Relaxed structures: TaNbN

One point defect at a time was put into TaNbN: N vacancy (next to 6 Ta); Nb interstitial; H interstitial. The perfect cell has 24 atoms. Its lattice was held, and the atoms relaxed.

TaNbN (P-3m1), relaxed in PBEsol:
{"group": "P-3m1", "cell": {"a": 3.099, "c": 9.605}, "sites": [["N", "1a", 0, 0, 0], ["N", "1b", 0, 0, 0.5], ["Nb", "2d", "1/3", "2/3", 0.1241], ["Ta", "2d", "1/3", "2/3", 0.6251]]}

TaNbN (P-3m1), relaxed in r2SCAN+D3(BJ):
{"group": "P-3m1", "cell": {"a": 3.083, "c": 9.727}, "sites": [["N", "1a", 0, 0, 0], ["N", "1b", 0, 0, 0.5], ["Nb", "2d", "1/3", "2/3", 0.8734], ["Ta", "2d", "1/3", "2/3", 0.3731]]}

A neutral N vacancy (next to 6 Ta) in TaNbN (P-3m1), 24-atom cell, relaxed in r2SCAN:
{"group": "P-3m1", "cell": {"a": 6.195, "c": 9.75}, "sites": [["N", "1a", 0, 0, 0], ["N", "3e", 0, 0.5, 0], ["N", "3f", 0, 0.5, 0.5], ["Nb", "2d", "1/3", "2/3", 0.8717], ["Nb", "6i", 0.167, 0.334, 0.1251], ["Ta", "2d", "1/3", "2/3", 0.3742], ["Ta", "6i", 0.1655, 0.3309, 0.6267]]}

A neutral N vacancy (next to 6 Ta) in TaNbN (P-3m1), 24-atom cell, relaxed in PBEsol:
{"group": "P-3m1", "cell": {"a": 6.198, "c": 9.605}, "sites": [["N", "1a", 0, 0, 0], ["N", "3e", 0, 0.5, 0], ["N", "3f", 0, 0.5, 0.5], ["Nb", "2d", "1/3", "2/3", 0.8734], ["Nb", "6i", 0.1668, 0.3335, 0.1236], ["Ta", "2d", "1/3", "2/3", 0.3754], ["Ta", "6i", 0.1665, 0.333, 0.6266]]}

A neutral N vacancy (next to 6 Ta) in TaNbN (P-3m1), 24-atom cell, relaxed in r2SCAN+D3(BJ):
{"group": "P-3m1", "cell": {"a": 6.166, "c": 9.727}, "sites": [["N", "1a", 0, 0, 0], ["N", "3e", 0, 0.5, 0], ["N", "3f", 0, 0.5, 0.5], ["Nb", "2d", "1/3", "2/3", 0.8715], ["Nb", "6i", 0.167, 0.3341, 0.1254], ["Ta", "2d", "1/3", "2/3", 0.3738], ["Ta", "6i", 0.1653, 0.3305, 0.6269]]}

A neutral Nb interstitial in TaNbN (P-3m1), 24-atom cell, relaxed in r2SCAN:
{"group": "P3m1", "cell": {"a": 6.195, "c": 9.75}, "sites": [["N", "1c", "2/3", "1/3", 0.4992], ["N", "1c", "2/3", "1/3", 0.9995], ["N", "3d", 0.1551, 0.3102, 0.5099], ["N", "3d", 0.1764, 0.3528, 0.9897], ["Nb", "1a", 0, 0, 0.8663], ["Nb", "1b", "1/3", "2/3", 0.131], ["Nb", "1c", "2/3", "1/3", 0.2481], ["Nb", "3d", 0.296, 0.148, 0.1083], ["Nb", "3d", 0.5002, 0.0004, 0.8698], ["Ta", "1a", 0, 0, 0.3671], ["Ta", "1b", "1/3", "2/3", 0.634], ["Ta", "3d", 0.0359, 0.518, 0.3927], ["Ta", "3d", 0.3344, 0.1672, 0.6311]]}

A neutral Nb interstitial in TaNbN (P-3m1), 24-atom cell, relaxed in PBEsol:
{"group": "P3m1", "cell": {"a": 6.198, "c": 9.605}, "sites": [["N", "1c", "2/3", "1/3", 0.0011], ["N", "1c", "2/3", "1/3", 0.4973], ["N", "3d", 0.1576, 0.3151, 0.5105], ["N", "3d", 0.1742, 0.3484, 0.9893], ["Nb", "1a", 0, 0, 0.8664], ["Nb", "1b", "1/3", "2/3", 0.1265], ["Nb", "1c", "2/3", "1/3", 0.2478], ["Nb", "3d", 0.2967, 0.1484, 0.1086], ["Nb", "3d", 0.5006, 0.0012, 0.872], ["Ta", "1a", 0, 0, 0.3708], ["Ta", "1b", "1/3", "2/3", 0.635], ["Ta", "3d", 0.036, 0.518, 0.3917], ["Ta", "3d", 0.3353, 0.1676, 0.6295]]}

A neutral Nb interstitial in TaNbN (P-3m1), 24-atom cell, relaxed in r2SCAN+D3(BJ):
{"group": "P3m1", "cell": {"a": 6.166, "c": 9.727}, "sites": [["N", "1c", "2/3", "1/3", 0.4992], ["N", "1c", "2/3", "1/3", 0.9997], ["N", "3d", 0.1553, 0.3106, 0.5101], ["N", "3d", 0.1764, 0.3529, 0.9895], ["Nb", "1a", 0, 0, 0.8664], ["Nb", "1b", "1/3", "2/3", 0.1311], ["Nb", "1c", "2/3", "1/3", 0.2479], ["Nb", "3d", 0.2958, 0.1479, 0.1087], ["Nb", "3d", 0.5002, 0.0005, 0.8695], ["Ta", "1a", 0, 0, 0.3672], ["Ta", "1b", "1/3", "2/3", 0.6341], ["Ta", "3d", 0.0359, 0.518, 0.3921], ["Ta", "3d", 0.3345, 0.1673, 0.6314]]}

A neutral H interstitial in TaNbN (P-3m1), 24-atom cell, relaxed in r2SCAN:
{"group": "P3m1", "cell": {"a": 6.195, "c": 9.75}, "sites": [["H", "1c", "2/3", "1/3", 0.251], ["N", "1c", "2/3", "1/3", 0.5025], ["N", "1c", "2/3", "1/3", 0.9965], ["N", "3d", 0.1655, 0.3309, 0.5007], ["N", "3d", 0.1677, 0.3354, 0.9994], ["Nb", "1a", 0, 0, 0.8746], ["Nb", "1b", "1/3", "2/3", 0.1271], ["Nb", "3d", 0.0003, 0.5001, 0.8727], ["Nb", "3d", 0.3336, 0.1668, 0.1248], ["Ta", "1a", 0, 0, 0.3725], ["Ta", "1b", "1/3", "2/3", 0.6255], ["Ta", "3d", 0.0009, 0.5004, 0.3752], ["Ta", "3d", 0.3332, 0.1666, 0.6273]]}

A neutral H interstitial in TaNbN (P-3m1), 24-atom cell, relaxed in PBEsol:
{"group": "P3m1", "cell": {"a": 6.198, "c": 9.605}, "sites": [["H", "1c", "2/3", "1/3", 0.2504], ["N", "1c", "2/3", "1/3", 0.5028], ["N", "1c", "2/3", "1/3", 0.9962], ["N", "3d", 0.1656, 0.3312, 0.5005], ["N", "3d", 0.1676, 0.3352, 0.9995], ["Nb", "1a", 0, 0, 0.8766], ["Nb", "1b", "1/3", "2/3", 0.125], ["Nb", "3d", 0.0003, 0.5002, 0.8748], ["Nb", "3d", 0.3337, 0.1669, 0.1229], ["Ta", "1a", 0, 0, 0.3738], ["Ta", "1b", "1/3", "2/3", 0.6244], ["Ta", "3d", 0.0007, 0.5003, 0.3763], ["Ta", "3d", 0.333, 0.1665, 0.6261]]}

A neutral H interstitial in TaNbN (P-3m1), 24-atom cell, relaxed in r2SCAN+D3(BJ):
{"group": "P3m1", "cell": {"a": 6.166, "c": 9.727}, "sites": [["H", "1c", "2/3", "1/3", 0.2509], ["N", "1c", "2/3", "1/3", 0.5024], ["N", "1c", "2/3", "1/3", 0.9966], ["N", "3d", 0.1655, 0.3309, 0.5007], ["N", "3d", 0.1677, 0.3353, 0.9994], ["Nb", "1a", 0, 0, 0.8742], ["Nb", "1b", "1/3", "2/3", 0.1274], ["Nb", "3d", 0.0003, 0.5002, 0.8724], ["Nb", "3d", 0.3335, 0.1668, 0.1251], ["Ta", "1a", 0, 0, 0.3721], ["Ta", "1b", "1/3", "2/3", 0.6259], ["Ta", "3d", 0.0009, 0.5005, 0.3749], ["Ta", "3d", 0.3332, 0.1666, 0.6276]]}
